Computed properties of RbYbSe2 (P63/mmc)

This crystal was built from CsYbSe2 (P63/mmc) by replacing Cs by Rb.

The geometry is from HSE06 (VASP, 450 eV cutoff) under symmetry constraints. Values from r2SCAN (VASP) and the machine-learned potential PET-OMat-S follow a separate relaxation.

Computing times, on virtual CPUs of a shared Intel Xeon server
Method | k-points | One run
HSE06 (VASP) | 4×4×1 | 5.4 min on 2 CPUs
r2SCAN (VASP) | 8×8×2 | 3.8 min on 1 CPU
LAK (VASP) | 8×8×2 | 11 min on 1 CPU
mTASK (VASP) | 8×8×2 | 3.6 min on 1 CPU
PBE0 (VASP) | 4×4×1 | 93 s on 4 CPUs
HSE06+BSE (VASP) | 7×7×2 | 15 min on 16 CPUs
PET-OMat-S | n/a | under 1 s on 1 CPU
One run is the wall time to compute the 8-atom cell from scratch, at fixed geometry with those k-points, plus any analysis of its bands, orbitals and charges, which differs between methods. Semilocal runs correct the energies, forces and stresses of HSE06 (VASP) for a coarse k-mesh, and a single run's time leaves them out. The time of a method with +BSE in its name includes its semilocal bands and screening, but not the run whose gap it borrows.

HSE06: The 4f electrons are frozen in the core as in Yb3+, so there are no 4f levels or moments. r2SCAN: The 4f electrons are frozen in the core as in Yb3+, so there are no 4f levels or moments. The HSE06 k-mesh is coarse, which can put its gap about 0.05 eV off.

data_RbYbSe2
_symmetry_space_group_name_H-M 'P63/mmc'
_symmetry_Int_Tables_number 194
_cell_length_a 4.145
_cell_length_b 4.145
_cell_length_c 15.893
_cell_angle_alpha 90
_cell_angle_beta 90
_cell_angle_gamma 120
loop_
_atom_site_label
_atom_site_fract_x
_atom_site_fract_y
_atom_site_fract_z
Se1 0.6667 0.3333 0.0961
Rb1 0.3333 0.6667 0.25
Yb1 0 0 0

Rb has 6 Se at 3.42 Å; Yb has 6 Se at 2.84 Å.

At 0 K, PBEsol in the program VASP finds no imaginary vibration at the zone centre.

Property | HSE06 | r2SCAN | PET-OMat-S
Band gap (eV) | 2.89 | 2.44 | n/a
Formation energy (eV/atom) | n/a | −2.017 | −1.719
Volume per atom (Å³) | 29.56 | 29.53 | 30.17
Bulk modulus (GPa) | n/a | n/a | 36
Harmonic-mean electron mass (m_e) | 0.490 | 0.510 | n/a
Harmonic-mean hole mass (m_e) | 0.50 | 0.53 | n/a

In HSE06 the gap is indirect; the valence edge is mainly Se p; the conduction edge is mainly Yb d. mTASK in the program VASP disagrees on the band gap, giving 3.78 eV. Excitons were added by the Bethe-Salpeter equation (HSE06+BSE, in VASP), on r2SCAN bands moved rigidly to the gap of HSE06. In tests, such excitons' binding energies lay 10 to 90% above those of published calculations. The ions are held still. In a polar crystal their screening weakens the real binding, at times severalfold if it is well under 1 eV. The equation's k-mesh and limited bands can put its refractive index 5% off, or 10% near the absorption edge. HSE06's gap is often 1 to 3 eV too narrow in a wide-gap crystal, and about 1 eV in a thin film, which puts the excitons too low by as much, and an index up to 15% too high. In HSE06+BSE, the lowest direct exciton's binding energy is 0.47 eV and the mean refractive index at 589 nm is 2.60. The binding energy counts from the smallest direct gap, and that exciton is dark or weak.

A sample of this composition has been made, with a cell that fits R-3m (Xing et al., 2021).